Relaxed structures: Al2AsBi

In Al2AsBi, every Al atom was replaced by Ga, In or Tl. Each began in the structure of Al2AsBi, and the atoms and the lattice relaxed within its symmetry.

Al2AsBi (I-42d), relaxed in LC-ωPBE:
{"group": "I-42d", "cell": {"a": 5.923, "c": 11.784}, "sites": [["Al", "8d", 0.2174, 0.75, 0.625], ["As", "4b", 0, 0, 0.5], ["Bi", "4a", 0, 0, 0]]}

In2AsBi (I-42d), relaxed in LC-ωPBE:
{"group": "I-42d", "cell": {"a": 6.264, "c": 12.49}, "sites": [["As", "4b", 0, 0, 0.5], ["Bi", "4a", 0, 0, 0], ["In", "8d", 0.2203, 0.75, 0.625]]}

Tl2AsBi (I-42d), relaxed in HSE06:
{"group": "I-42d", "cell": {"a": 6.584, "c": 13.025}, "sites": [["As", "4b", 0, 0, 0.5], ["Bi", "4a", 0, 0, 0], ["Tl", "8d", 0.2197, 0.75, 0.625]]}

Ga2AsBi (I-42d), held on the lattice of Al2AsBi, relaxed in r2SCAN:
{"group": "I-42d", "cell": {"a": 6.023, "c": 11.953}, "sites": [["As", "4b", 0, 0, 0.5], ["Bi", "4a", 0, 0, 0], ["Ga", "8d", 0.215, 0.75, 0.625]]}

Ga2AsBi (I-42d), held on the lattice of Al2AsBi, relaxed in PBEsol:
{"group": "I-42d", "cell": {"a": 6.014, "c": 11.926}, "sites": [["As", "4b", 0, 0, 0.5], ["Bi", "4a", 0, 0, 0], ["Ga", "8d", 0.2147, 0.75, 0.625]]}

Ga2AsBi (I-42d), held on the lattice of Al2AsBi, relaxed in HSE06:
{"group": "I-42d", "cell": {"a": 6.018, "c": 11.944}, "sites": [["As", "4b", 0, 0, 0.5], ["Bi", "4a", 0, 0, 0], ["Ga", "8d", 0.216, 0.75, 0.625]]}
